Relaxed structures: CaZn2Sb2

Films of CaZn2Sb2 with (11-20) faces were cut to different thicknesses. Each has the bulk's composition, and bare surfaces. The in-plane lattice was held at the bulk's, and all atoms relaxed.

The (11-20) surface of CaZn2Sb2 (P-3m1), 4.4 Å film, relaxed in PBEsol (VASP):
10
Lattice="7.3417 0 0 0 7.652 0 0 0 15.211" pbc="T T F"
Sb 1.92 1.305 6.211
Sb 5.422 6.347 6.211
Ca 0 3.826 6.934
Zn 4.51 1.069 7.008
Zn 2.831 6.583 7.008
Zn 2.831 2.757 8.203
Zn 4.51 4.895 8.203
Ca 0 0 8.277
Sb 5.422 2.521 9
Sb 1.92 5.131 9

The (11-20) surface of CaZn2Sb2 (P-3m1), 6.6 Å film, relaxed in PBEsol (VASP):
15
Lattice="7.3417 0 0 0 7.652 0 0 0 17.422" pbc="T T F"
Sb 1.896 1.274 6.281
Sb 5.446 6.378 6.281
Ca 0 3.826 6.628
Zn 4.46 1.105 6.85
Zn 2.882 6.547 6.85
Ca 0 0 8.711
Zn 2.471 2.279 8.711
Sb 5.432 2.702 8.711
Sb 1.909 4.95 8.711
Zn 4.871 5.373 8.711
Zn 4.46 1.105 10.572
Zn 2.882 6.547 10.572
Ca 0 3.826 10.794
Sb 1.896 1.274 11.141
Sb 5.446 6.378 11.141

The (11-20) surface of CaZn2Sb2 (P-3m1), 8.8 Å film, relaxed in PBEsol (VASP):
20
Lattice="7.3417 0 0 0 7.652 0 0 0 19.633" pbc="T T F"
Sb 1.96 1.331 6.238
Sb 5.382 6.321 6.238
Ca 0 3.826 6.746
Zn 4.502 1.074 6.913
Zn 2.84 6.578 6.913
Ca 0 0 8.454
Zn 2.648 2.482 8.563
Zn 4.694 5.17 8.563
Sb 5.473 2.605 8.811
Sb 1.869 5.047 8.811
Sb 1.869 1.221 10.822
Sb 5.473 6.431 10.822
Zn 4.694 1.344 11.07
Zn 2.648 6.308 11.07
Ca 0 3.826 11.179
Zn 2.84 2.752 12.72
Zn 4.502 4.9 12.72
Ca 0 0 12.887
Sb 5.382 2.495 13.395
Sb 1.96 5.157 13.395
